Relaxed structures: MgC2O4

One point defect at a time was put into MgC2O4: O vacancy (3-fold site); O vacancy (2-fold site); Cu interstitial. The perfect cell has 28 atoms. Its lattice was held, and the atoms relaxed.

MgC2O4 (P21/c), relaxed in r2SCAN (VASP):
{"group": "P2_1/c", "cell": {"a": 5.379, "b": 5.001, "c": 6.009, "beta": 119.93}, "sites": [["C", "4e", 0.4554, 0.1218, 0.9098], ["Mg", "2a", 0, 0, 0], ["O", "4e", 0.1997, 0.2067, 0.8184], ["O", "4e", 0.3566, 0.7181, 0.6317]]}

A neutral O vacancy (3-fold site) in MgC2O4 (P21/c), 28-atom cell, relaxed in r2SCAN (VASP):
27
Lattice="3.0254 0 -5.1921 5.3793 -5.0008 0.0283 -5.3793 -5.0008 -0.0283" pbc="T T T"
Mg 3.023 -0.013 -5.175
C 0.315 -4.392 -4.733
C 5.671 -4.433 -4.668
O -0.827 -3.93 -4.511
O 4.531 -3.942 -4.468
O 1.417 -3.951 -4.27
O 1.391 -9.005 -4.207
O 3.163 -1.474 -3.532
O 0.02 -6.444 -3.278
O 5.314 -6.404 -3.287
C -1.126 -6.912 -3.07
C 4.144 -6.824 -3.1
Mg 1.508 -2.478 -2.623
Mg 1.512 -7.55 -2.535
C -1.203 -3.069 -2.18
C 4.161 -3.118 -2.09
O -2.316 -3.601 -1.936
O 3.017 -3.574 -1.878
O -0.09 -3.492 -1.7
O -0.125 -8.555 -1.628
O 1.621 -6.025 -0.955
O 1.65 -1.035 -0.937
O -1.491 -6.095 -0.662
O 3.852 -6.109 -0.651
C -2.636 -5.613 -0.472
C 2.717 -5.62 -0.439
Mg 0.007 -4.881 -0.159

A neutral O vacancy (3-fold site) in MgC2O4 (P21/c), 28-atom cell, relaxed in PBEsol (VASP):
27
Lattice="3.0269 0 -5.1688 5.3931 -5.0372 0.0348 -5.3931 -5.0372 -0.0348" pbc="T T T"
Mg 3.021 -0.01 -5.157
C 0.305 -4.434 -4.7
C 5.677 -4.487 -4.63
O -0.841 -3.974 -4.463
O 4.534 -3.996 -4.413
O 1.411 -3.996 -4.232
O 6.782 -4.06 -4.138
O 3.168 -1.504 -3.535
O 0.019 -6.508 -3.3
O 5.324 -6.471 -3.296
C -1.129 -6.975 -3.076
C 4.158 -6.895 -3.09
Mg 1.515 -2.497 -2.607
Mg 1.522 -7.597 -2.537
C -1.206 -3.082 -2.159
C 4.174 -3.126 -2.069
O -2.324 -3.611 -1.907
O 3.027 -3.582 -1.842
O -0.091 -3.498 -1.672
O -0.122 -8.595 -1.608
O 1.619 -6.053 -0.965
O 1.65 -1.02 -0.95
O -1.5 -6.121 -0.686
O 3.86 -6.133 -0.686
C -2.647 -5.638 -0.484
C 2.72 -5.65 -0.45
Mg 0.005 -4.924 -0.144

A neutral O vacancy (2-fold site) in MgC2O4 (P21/c), 28-atom cell, relaxed in r2SCAN (VASP):
27
Lattice="3.0254 0 -5.1921 5.3793 -5.0008 0.0283 -5.3793 -5.0008 -0.0283" pbc="T T T"
Mg -2.245 -4.949 -5.164
C 0.123 -4.412 -4.682
C 5.71 -4.393 -4.698
O 4.562 -3.938 -4.475
O 1.42 -8.954 -4.233
O 1.233 -3.979 -4.244
O 3.145 -6.522 -3.591
O 3.143 -1.461 -3.53
O 5.381 -6.488 -3.333
O -0.005 -6.387 -3.298
C 4.244 -6.956 -3.109
C -1.138 -6.874 -3.07
Mg 1.524 -7.472 -2.592
Mg 1.509 -2.517 -2.587
C -1.214 -3.145 -2.16
C 4.189 -3.078 -2.086
O -2.36 -3.601 -1.937
O 3.057 -3.583 -1.903
O -0.088 -8.474 -1.608
O -0.123 -3.55 -1.645
O 1.684 -6.019 -0.96
O 1.603 -1.058 -0.97
O -1.546 -6.06 -0.696
O 3.929 -6.034 -0.687
C -2.698 -5.606 -0.477
C 2.781 -5.587 -0.47
Mg -0.009 -5.001 -0.011

A neutral O vacancy (2-fold site) in MgC2O4 (P21/c), 28-atom cell, relaxed in PBEsol (VASP):
27
Lattice="3.0269 0 -5.1688 5.3931 -5.0372 0.0348 -5.3931 -5.0372 -0.0348" pbc="T T T"
Mg -2.25 -4.974 -5.137
C 0.117 -4.478 -4.65
C 5.721 -4.434 -4.661
O 4.568 -3.983 -4.425
O 1.419 -9.031 -4.196
O 1.223 -4.035 -4.206
O 3.148 -6.589 -3.589
O 3.142 -1.487 -3.528
O 5.391 -6.563 -3.344
O -0.013 -6.439 -3.313
C 4.249 -7.024 -3.103
C -1.148 -6.93 -3.07
Mg 1.523 -7.521 -2.577
Mg 1.507 -2.54 -2.572
C -1.225 -3.16 -2.143
C 4.198 -3.083 -2.063
O -2.374 -3.612 -1.903
O 3.063 -3.589 -1.866
O -0.089 -8.509 -1.587
O -0.129 -3.565 -1.625
O 1.692 -6.04 -0.971
O 1.607 -1.054 -0.981
O -1.547 -6.093 -0.722
O 3.945 -6.057 -0.702
C -2.703 -5.646 -0.489
C 2.793 -5.612 -0.474
Mg -0.004 -5.043 -0.012

A neutral Cu interstitial in MgC2O4 (P21/c), 28-atom cell, relaxed in r2SCAN (VASP):
29
Lattice="3.0254 0 -5.1921 5.3793 -5.0008 0.0283 -5.3793 -5.0008 -0.0283" pbc="T T T"
Mg 3.06 -0.272 -5.143
C 0.29 -4.396 -4.766
C 5.734 -4.377 -4.77
O 4.629 -3.8 -4.576
O -0.89 -3.978 -4.544
O 1.487 -8.972 -4.313
O 1.358 -3.882 -4.286
O 3.138 -6.412 -3.512
O 3.15 -1.521 -3.535
O 0.012 -6.42 -3.265
O 5.387 -6.319 -3.176
C -1.118 -6.942 -3.07
C 4.257 -6.828 -2.966
Mg 1.53 -7.501 -2.604
Mg 1.529 -2.498 -2.598
C 4.182 -3.167 -2.203
C -1.203 -3.053 -2.156
O 3.052 -3.677 -1.993
O -2.333 -3.576 -1.962
O -0.077 -8.585 -1.687
O -0.091 -3.473 -1.662
O 1.572 -6.024 -0.886
O 1.701 -1.114 -0.911
O -1.431 -6.018 -0.681
O 3.809 -6.196 -0.594
C -2.61 -5.6 -0.46
C 2.704 -5.619 -0.4
Mg -0.002 -4.722 -0.054
Cu 0.025 -7.496 -0.005
